Orthorhombic InGa5Al2P2As6 from first principles

This crystal was modelled from In3AlPAs3 (Pmm2; itself made from InAs by substitution) by replacing 83.3% of the In by Ga in an ordered pattern.

How was it computed?
Structure relaxed by r2SCAN in the program VASP. Also run on that structure: the hybrid HSE06 (VASP). Relaxed separately: PBEsol (VASP).

Computing times, on virtual CPUs of a shared Intel Xeon server
Method | k-points | One run
r2SCAN (VASP) | 5×5×5 | 3.5 min on 12 CPUs
PBEsol (VASP) | 5×5×5 | 3.9 min on 4 CPUs
HSE06 (VASP) | 3×3×3 | 11 min on 16 CPUs
One run is the wall time to compute the 16-atom cell from scratch, at fixed geometry with those k-points, plus any analysis of its bands, orbitals and charges, which differs between methods.

The formation energy's elemental references include orthorhombic P.

Where are the atoms?
data_InGa5Al2P2As6
_symmetry_space_group_name_H-M 'Fmm2'
_symmetry_Int_Tables_number 42
_cell_length_a 8.021
_cell_length_b 8.022
_cell_length_c 22.668
_cell_angle_alpha 90
_cell_angle_beta 90
_cell_angle_gamma 90
loop_
_atom_site_label
_atom_site_fract_x
_atom_site_fract_y
_atom_site_fract_z
Al1 0 0 0.9419
Al2 0 0 0.4394
P1 0.2471 0 0.4985
As1 0.2385 0 0.2536
As2 0 0.253 0.3785
As3 0 0.2388 0.1193
Ga1 0.25 0.25 0.3158
Ga2 0.25 0.25 0.0571
Ga3 0 0 0.1863
In1 0 0 0.6865

What does the calculation predict?
Property | Method and value
Band gap (eV) | r2SCAN gives 1.24, HSE06 gives 1.64, PBEsol gives 0.75
Formation energy (eV/atom) | r2SCAN gives −0.496, PBEsol gives −0.341
Volume per atom (Å³) | r2SCAN gives 22.79, PBEsol gives 22.71
Harmonic-mean electron mass (m_e) | r2SCAN gives 0.095, PBEsol gives 0.061

In r2SCAN the gap is direct in this ordered cell; the valence edge is mainly As p; the conduction edge is mainly Ga s and As s.

What is known of its stability?
At 0 K, the machine-learned potential PET-OMat-S finds no imaginary vibration in a supercell of 64 atoms. Its r2SCAN energy of mixing from In3AlPAs3 and Ga3AlPAs3 in the Pmm2 structure is +9 meV/atom.